Ca2HfNbO6 (P4/mmm)

Ca2HfNbO6 was derived from Sr2HfNbO6 (P4/mmm; itself made from SrHfO3 by substitution) by replacing Sr by Ca.

How was it computed?
We optimised the atoms and lattice with plane-wave PBEsol in VASP, keeping the symmetry. For comparison we relaxed it with the machine-learned potential MACE-MPA-0.

Computing times, on virtual CPUs of a shared server
Method | k-points | One run
PBEsol (VASP) | 9×9×4 | 2.9 min on 1 CPU
LAK (VASP) | 9×9×4 | 4.8 min on 2 CPUs
MACE-MPA-0 | n/a | under 1 s on 1 CPU
One run is the wall time to compute the 10-atom cell from scratch, at fixed geometry with those k-points, plus any analysis of its bands, orbitals and charges, which differs between methods.

A machine-learned potential finds that this structure, once disturbed, distorts and gains at least 129 meV per atom. The density of states is a broadened average over interpolated bands, and can be 20% or more from the value at the Fermi level itself.

Where are the atoms?
The crystal is tetragonal (P4/mmm). Its primitive cell in JSON:
{"lattice_angstrom": [[4.0211, 0.0, 0.0], [0.0, 4.0211, 0.0], [0.0, 0.0, 8.0484]], "species": ["O", "O", "O", "O", "O", "O", "Ca", "Ca", "Nb", "Hf"], "fractional": [[0.0, 0.5, 0.0], [0.0, 0.0, 0.2532], [0.5, 0.0, 0.0], [0.0, 0.5, 0.5], [0.0, 0.0, 0.7468], [0.5, 0.0, 0.5], [0.5, 0.5, 0.252], [0.5, 0.5, 0.748], [0.0, 0.0, 0.5], [0.0, 0.0, 0.0]]}

What does the calculation predict?
Property | PBEsol | MACE-MPA-0
Formation energy (eV/atom) | −3.085 | −3.089
Volume per atom (Å³) | 13.01 | 13.55
Density of states at E_F (states/eV per atom) | 0.23 | n/a

It has no band gap in PBEsol, and the states at the Fermi level are mainly Nb d.

What is known of its stability?
At 0 K, MACE-MPA-0 finds it unstable, with imaginary vibration at the zone centre (down to 155i cm⁻¹).